Crystal record: CuSnO3 (R32)

This crystal was built from ZnSnO3 (R32; itself made from Al2O3 by substitution) by replacing Zn by Cu.

How was it computed?
PBEsol: plane-wave DFT (VASP), gave the structure
MACE-MPA-0: machine-learned potential, relaxed for itself

Computing times, on virtual CPUs of a shared server
Method | k-points | One run
PBEsol (VASP) | 7×7×7 | 4.8 min on 2 CPUs
MACE-MPA-0 | n/a | 1.4 s on 1 CPU
One run is the wall time to compute the 10-atom cell from scratch, at fixed geometry with those k-points, plus any analysis of its bands, orbitals and charges, which differs between methods.

A machine-learned potential finds that this structure, once disturbed, distorts and gains at least 12 meV per atom. The density of states is a broadened average over interpolated bands, and can be 20% or more from the value at the Fermi level itself. PBEsol often misses the gap of magnetic compounds like this one. Bulk CuSnO3 was computed with parallel spins. At its relaxed geometry under PBEsol, one antiparallel start ends about 55 meV per magnetic atom higher, and no other order was tried. A review of the runs doubts the spin moment per atom and density of states from RPBE (SIESTA), as the run may have ended in a false, metastable or unconverged electronic or spin state.

Where are the atoms?
The crystal is trigonal (R32). Its primitive cell in JSON:
{"lattice_angstrom": [[2.6155, 1.5101, 4.7585], [-2.6155, 1.5101, 4.7585], [0.0, -3.0201, 4.7585]], "species": ["O", "O", "O", "O", "O", "O", "Cu", "Cu", "Sn", "Sn"], "fractional": [[0.697, 0.303, 0.0], [0.2002, 0.5, 0.7998], [0.303, 0.0, 0.697], [0.0, 0.697, 0.303], [0.5, 0.7998, 0.2002], [0.7998, 0.2002, 0.5], [0.8926, 0.8926, 0.8926], [0.1074, 0.1074, 0.1074], [0.3969, 0.3969, 0.3969], [0.6031, 0.6031, 0.6031]]}

What does the calculation predict?
Method | Formation energy (eV/atom) | Spin moment per atom (μB) | Volume per atom (Å³) | Density of states at E_F (states/eV per atom)
PBEsol | −1.164 | 0.20 | 11.28 | 0.51
MACE-MPA-0 | −1.224 | n/a | 11.68 | n/a

It has no band gap in PBEsol, and the states at the Fermi level are mainly Cu d and O p. Local-orbital RPBE in the program SIESTA disagrees on the density of states at E_F, giving 0.79 states/eV per atom.

What is known of its stability?
At 0 K, MACE-MPA-0 finds almost no stiffness against one strain.